Relaxed structures: Mg3Y3Rh2Zn

One point defect at a time was put into Mg3Y3Rh2Zn: Mg vacancy; O interstitial. The perfect cell has 27 atoms. Its lattice was held, and the atoms relaxed.

Mg3Y3Rh2Zn (P31m), relaxed in r2SCAN:
{"group": "P31m", "cell": {"a": 7.456, "c": 3.949}, "sites": [["Mg", "3c", 0, 0.7506, 0.4999], ["Rh", "2b", "1/3", "2/3", 0.5006], ["Y", "3c", 0, 0.4183, 0.9998], ["Zn", "1a", 0, 0, 0.9999]]}

Mg3Y3Rh2Zn (P31m), relaxed in PBEsol:
{"group": "P31m", "cell": {"a": 7.403, "c": 3.897}, "sites": [["Mg", "3c", 0, 0.7484, 0.4999], ["Rh", "2b", "1/3", "2/3", 0.5005], ["Y", "3c", 0, 0.4174, 0.9998], ["Zn", "1a", 0, 0, 0]]}

Mg3Y3Rh2Zn (P31m), relaxed in r2SCAN+rVV10:
{"group": "P31m", "cell": {"a": 7.431, "c": 3.935}, "sites": [["Mg", "3c", 0, 0.2493, 0.5001], ["Rh", "2b", "1/3", "2/3", 0.4995], ["Y", "3c", 0, 0.5817, 0.0002], ["Zn", "1a", 0, 0, 0.0001]]}

A neutral Mg vacancy in Mg3Y3Rh2Zn (P31m), 27-atom cell, relaxed in r2SCAN:
26
Lattice="3.7281 -6.4573 -3.949 -7.4562 0 -3.949 3.7281 6.4573 -3.949" pbc="T T T"
Mg -1.713 0 -9.958
Y -1.505 -2.712 -7.963
Y 3.229 0 -7.974
Y -1.505 2.712 -7.963
Zn 0.094 0 -7.888
Mg -2.747 -4.877 -6.009
Rh 0.073 -4.302 -5.973
Rh 3.809 -2.16 -6.012
Rh -3.653 -2.134 -6.007
Rh -3.653 2.134 -6.007
Rh 3.809 2.16 -6.012
Rh 0.073 4.302 -5.973
Mg -2.747 4.877 -6.009
Mg -1.727 0 -5.873
Mg 0.98 -1.567 -5.84
Mg 0.98 1.567 -5.84
Y 2.263 -3.848 -4.096
Y 2.263 3.848 -4.096
Y -1.591 -2.749 -3.969
Y -4.264 0 -4.007
Y 3.353 0 -4.024
Y -1.591 2.749 -3.969
Mg 0.986 -1.576 -2.224
Mg 0.986 1.576 -2.224
Zn -1.85 0 -2.086
Zn 0.058 0 -0.217

A neutral Mg vacancy in Mg3Y3Rh2Zn (P31m), 27-atom cell, relaxed in PBEsol:
26
Lattice="3.7015 -6.4113 -3.8969 -7.4031 0 -3.8969 3.7015 6.4113 -3.8969" pbc="T T T"
Mg -1.72 0 -9.831
Y -1.488 -2.688 -7.862
Y 3.201 0 -7.869
Y -1.488 2.688 -7.862
Zn 0.095 0 -7.791
Mg -2.717 -4.83 -5.936
Rh 0.076 -4.275 -5.893
Rh -3.628 -2.122 -5.93
Rh 3.78 -2.142 -5.931
Rh -3.628 2.122 -5.93
Rh 3.78 2.142 -5.931
Rh 0.076 4.275 -5.893
Mg -2.717 4.83 -5.936
Mg 0.975 -1.561 -5.755
Mg -1.722 0 -5.787
Mg 0.975 1.561 -5.755
Y 2.25 -3.821 -4.04
Y -4.233 0 -3.955
Y 3.324 0 -3.967
Y 2.25 3.821 -4.04
Y -1.579 -2.735 -3.915
Y -1.579 2.735 -3.915
Mg 0.981 -1.572 -2.2
Mg 0.981 1.572 -2.2
Zn -1.845 0 -2.055
Zn 0.049 0 -0.212

A neutral Mg vacancy in Mg3Y3Rh2Zn (P31m), 27-atom cell, relaxed in r2SCAN+rVV10:
26
Lattice="3.7154 -6.4352 -3.9352 -7.4308 0 -3.9352 3.7154 6.4352 -3.9352" pbc="T T T"
Mg -1.705 0 -9.922
Y -1.499 -2.704 -7.935
Zn 0.094 0 -7.858
Y 3.221 0 -7.948
Y -1.499 2.704 -7.935
Mg -2.739 -4.862 -5.988
Rh 0.071 -4.286 -5.95
Rh 3.798 -2.152 -5.993
Rh -3.645 -2.129 -5.986
Rh -3.645 2.129 -5.986
Rh 3.798 2.152 -5.993
Rh 0.071 4.286 -5.95
Mg -2.739 4.862 -5.988
Mg 0.977 -1.559 -5.813
Mg -1.718 0 -5.843
Mg 0.977 1.559 -5.813
Y 2.259 -3.836 -4.081
Y 2.259 3.836 -4.081
Y -1.586 -2.741 -3.954
Y -4.254 0 -3.994
Y 3.345 0 -4.007
Y -1.586 2.741 -3.954
Mg 0.979 -1.568 -2.223
Mg 0.979 1.568 -2.223
Zn -1.837 0 -2.092
Zn 0.055 0 -0.22

A neutral O interstitial in Mg3Y3Rh2Zn (P31m), 27-atom cell, relaxed in r2SCAN:
28
Lattice="3.7281 -6.4573 -3.949 -7.4562 0 -3.949 3.7281 6.4573 -3.949" pbc="T T T"
Mg -1.857 0.03 -9.853
Mg 0.973 -1.639 -9.811
Y -1.529 -2.711 -7.912
Zn 0.012 0.026 -7.919
Y 3.153 -0.008 -7.912
Y -1.587 2.795 -7.873
O -2.747 4.804 -7.892
Rh -3.639 -2.157 -5.992
Rh 3.729 2.096 -5.992
Mg -2.785 -4.811 -5.903
Rh 0.001 -4.304 -5.948
Rh 3.768 -2.13 -5.948
Mg 0.951 -1.601 -5.937
Mg -1.838 -0.002 -5.893
Mg 0.961 1.614 -5.893
Rh -3.713 2.059 -5.823
Rh 0.114 4.268 -5.823
Zn 3.656 -6.285 -3.981
Y 2.198 -3.759 -3.999
Y -1.534 -2.711 -3.945
Y -4.417 -0.121 -3.941
Zn 0.042 -0.025 -3.902
Y 3.155 -0.004 -3.945
Y -1.525 2.689 -3.927
Y 2.354 3.788 -3.941
Mg 0.986 -1.661 -2.021
Mg -1.887 0.002 -2.031
Mg 0.982 1.659 -2.031

A neutral O interstitial in Mg3Y3Rh2Zn (P31m), 27-atom cell, relaxed in PBEsol:
28
Lattice="3.7015 -6.4113 -3.8969 -7.4031 0 -3.8969 3.7015 6.4113 -3.8969" pbc="T T T"
Mg 0.971 -1.634 -9.651
Mg -1.849 0.026 -9.723
Y -1.52 -2.685 -7.801
Zn 0.008 0.033 -7.8
Y 3.126 -0.003 -7.801
Y -1.576 2.776 -7.767
O -2.723 4.764 -7.788
Rh 0.002 -4.277 -5.872
Rh -3.623 -2.146 -5.92
Rh 3.743 -2.117 -5.873
Mg 0.953 -1.605 -5.857
Rh 3.711 2.088 -5.92
Mg -2.76 -4.774 -5.826
Mg -1.844 -0.002 -5.811
Mg 0.964 1.62 -5.811
Rh -3.683 2.056 -5.738
Rh 0.102 4.241 -5.738
Y 2.19 -3.747 -3.953
Zn 3.632 -6.244 -3.935
Y -1.526 -2.688 -3.897
Y -4.397 -0.122 -3.89
Zn 0.039 -0.021 -3.859
Y 3.131 0.001 -3.897
Y -1.509 2.66 -3.869
Y 2.345 3.77 -3.89
Mg 0.985 -1.66 -2.024
Mg -1.888 -0.005 -2.007
Mg 0.989 1.656 -2.007

A neutral O interstitial in Mg3Y3Rh2Zn (P31m), 27-atom cell, relaxed in r2SCAN+rVV10:
28
Lattice="3.7154 -6.4352 -3.9352 -7.4308 0 -3.9352 3.7154 6.4352 -3.9352" pbc="T T T"
Mg 0.97 -1.633 -9.772
Mg -1.849 0.03 -9.818
Y -1.525 -2.701 -7.884
Zn 0.012 0.027 -7.89
Y 3.142 -0.007 -7.884
O -2.738 4.79 -7.864
Y -1.579 2.783 -7.845
Rh -3.628 -2.15 -5.971
Rh 3.717 2.091 -5.971
Mg -2.777 -4.796 -5.883
Rh 0.001 -4.29 -5.928
Rh 3.756 -2.122 -5.928
Mg 0.948 -1.595 -5.917
Mg -1.83 -0.002 -5.871
Mg 0.958 1.608 -5.871
Rh -3.699 2.053 -5.802
Rh 0.113 4.253 -5.802
Zn 3.644 -6.264 -3.968
Y 2.19 -3.747 -3.985
Y -1.53 -2.702 -3.932
Y -4.404 -0.121 -3.926
Zn 0.042 -0.026 -3.889
Y 3.145 -0.003 -3.932
Y -1.519 2.679 -3.913
Y 2.347 3.777 -3.926
Mg 0.983 -1.655 -2.017
Mg -1.88 0.002 -2.024
Mg 0.979 1.653 -2.024
